CaBPO5 (P3221)

CaBPO5 was built from BaBPO5 (P3221) by replacing Ba by Ca.

Method
r2SCAN: meta-GGA DFT (VASP), gave the structure
HSE06: hybrid DFT (VASP), at the r2SCAN geometry
PBEsol: plane-wave DFT (GPAW), relaxed for itself

Computing times, on virtual CPUs of a shared Intel Xeon server
Method | k-points | One run
r2SCAN (VASP) | 4×4×3 | not given
PBEsol (GPAW) | 4×4×3 | 8.1 min on 2 CPUs
mBEEF (VASP) | 4×4×3 | not given
TASK (GPAW) | 4×4×3 | 16 min on 2 CPUs
LC-ωPBE (VASP) | 2×2×2 | not given
HSE06 (VASP) | 2×2×2 | not given
HSE06+BSE (VASP) | 3×3×3 | not given
One run is the wall time to compute the 24-atom cell from scratch, at fixed geometry with those k-points, plus any analysis of its bands, orbitals and charges, which differs between methods. The time of a method with +BSE in its name includes its semilocal bands and screening, but not the run whose gap it borrows.

A machine-learned potential finds that this structure, once disturbed, distorts and gains at least 10 meV per atom. The formation energy's elemental references include orthorhombic P. Optical values are for the mean permittivity over polarisations, from direct transitions, broadened by 0.1 eV or more, and lack excitons, local fields and phonons. They have a k-mesh of their own (6×6×4), which can leave them a few per cent off. For HSE06 they come from the transitions of r2SCAN, all moved by the difference between the direct gaps, which can jump by a few tenths of an eV where that gap changes its k-point or its bands. The onset of absorption is not the band gap. In tests on known crystals, it was typically 23% too low in PBEsol and 8% too low in r2SCAN, but 9% too high with the hybrid HSE06.

Structure
The crystal is trigonal, P3221 (No. 154), with a = 6.625 Å, c = 6.727 Å. Its sites are B 3a (0, 0.1024, 1/3); O 3b (0.0482, 0, 0.167), 6c (0.1922, 0.3504, 0.374), 6c (0.5337, 0.1363, 0.014); P 3b (0.5816, 0, 0.167); Ca 3a (0.3986, 0.3986, 0).

Properties
Property | r2SCAN | HSE06 | PBEsol
Band gap (eV) | 6.23 | 7.40 | 5.28
Formation energy (eV/atom) | −2.916 | n/a | −2.707
Volume per atom (Å³) | 10.65 | n/a | 10.67
Onset of strong absorption (10 per μm), in eV | 7.93 | 9.07 | 7.11

In r2SCAN the gap is direct; the valence edge is mainly O p. LC-ωPBE typically makes a semiconductor's gap 4.5 eV too wide. The hybrid LC-ωPBE in the program VASP disagrees on the band gap, giving 13.17 eV. Excitons were added by the Bethe-Salpeter equation (HSE06+BSE, in VASP), on PBEsol bands moved rigidly to the gap of HSE06. The equation's k-mesh and limited bands can put its refractive index 5% off, or 10% near the absorption edge. HSE06's gap is often 1 to 3 eV too narrow in a wide-gap crystal, and about 1 eV in a thin film, which puts the excitons too low by as much, and an index up to 15% too high. In HSE06+BSE, the mean refractive index at 589 nm is 1.74.

Experiment
The measured lattice constant a is 6.684 Å (Baykal et al., 2000), while r2SCAN gives 6.625 Å. The measured lattice constant c is 6.616 Å (Baykal et al., 2000), while r2SCAN gives 6.727 Å. The measured volume per atom is 10.67 Å³ (Baykal et al., 2000), while r2SCAN gives 10.65 Å³.

Stability
At 0 K, the machine-learned potential MACE-MPA-0 finds it unstable, with imaginary vibration at the zone centre (down to 120i cm⁻¹).